Relaxed structures: ScBiO3

In ScBiO3, a fraction x of the Sc atoms was replaced by Ga. Every composition used one cell of 10 atoms with 2 of these sites, and the atoms and the lattice relaxed.

GaBiO3 (R3c), relaxed in PBE (VASP):
{"group": "R3c", "cell": {"a": 5.602, "c": 13.98}, "sites": [["Bi", "6a", 0, 0, 0.3672], ["Ga", "6a", 0, 0, 0.1438], ["O", "18b", 0.0176, 0.4421, 0.913]]}
